Relaxed structures: SnGeN2

In SnGeN2, a fraction x of the Ge atoms was replaced by Si. Every composition used one cell of 8 atoms with 2 of these sites, and the atoms and the lattice relaxed.

SnGeN2 (Ima2), relaxed in r2SCAN+D3(BJ):
{"group": "Ima2", "cell": {"a": 5.634, "b": 7.688, "c": 5.07}, "sites": [["Ge", "4b", 0.25, 0.1316, 0.2474], ["N", "4a", 0, 0, 0.0946], ["N", "4b", 0.25, 0.1446, 0.6062], ["Sn", "4b", 0.25, 0.6195, 0.3018]]}

Sn2SiGeN4 (Cm), relaxed in r2SCAN:
{"group": "Cm", "cell": {"a": 9.074, "b": 5.579, "c": 4.997, "beta": 123.01}, "sites": [["Ge", "2a", 0.3822, 0, 0.8795], ["N", "2a", 0.1036, 0.5, 0.9401], ["N", "2a", 0.4071, 0, 0.2672], ["N", "4b", 0.2442, 0.256, 0.6005], ["Si", "2a", 0.1202, 0.5, 0.6135], ["Sn", "2a", 0.1308, 0, 0.1837], ["Sn", "2a", 0.3678, 0.5, 0.415]]}

Sn2SiGeN4 (Cm), relaxed in r2SCAN+D3(BJ):
{"group": "Cm", "cell": {"a": 9.033, "b": 5.555, "c": 4.977, "beta": 123.05}, "sites": [["Ge", "2a", 0.382, 0, 0.8794], ["N", "2a", 0.1044, 0.5, 0.9419], ["N", "2a", 0.4062, 0, 0.2673], ["N", "4b", 0.2442, 0.2559, 0.5999], ["Si", "2a", 0.1203, 0.5, 0.6138], ["Sn", "2a", 0.1295, 0, 0.1815], ["Sn", "2a", 0.3693, 0.5, 0.4162]]}

SnSiN2 (Ima2), relaxed in r2SCAN:
{"group": "Ima2", "cell": {"a": 5.493, "b": 7.489, "c": 4.915}, "sites": [["N", "4a", 0, 0, 0.6185], ["N", "4b", 0.25, 0.6585, 0.5906], ["Si", "4b", 0.25, 0.63, 0.2437], ["Sn", "4b", 0.25, 0.1191, 0.2972]]}

SnSiN2 (Ima2), relaxed in PBEsol:
{"group": "Ima2", "cell": {"a": 5.469, "b": 7.46, "c": 4.919}, "sites": [["N", "4a", 0, 0, 0.6186], ["N", "4b", 0.25, 0.6569, 0.5927], ["Si", "4b", 0.25, 0.6296, 0.2442], ["Sn", "4b", 0.25, 0.1215, 0.2945]]}
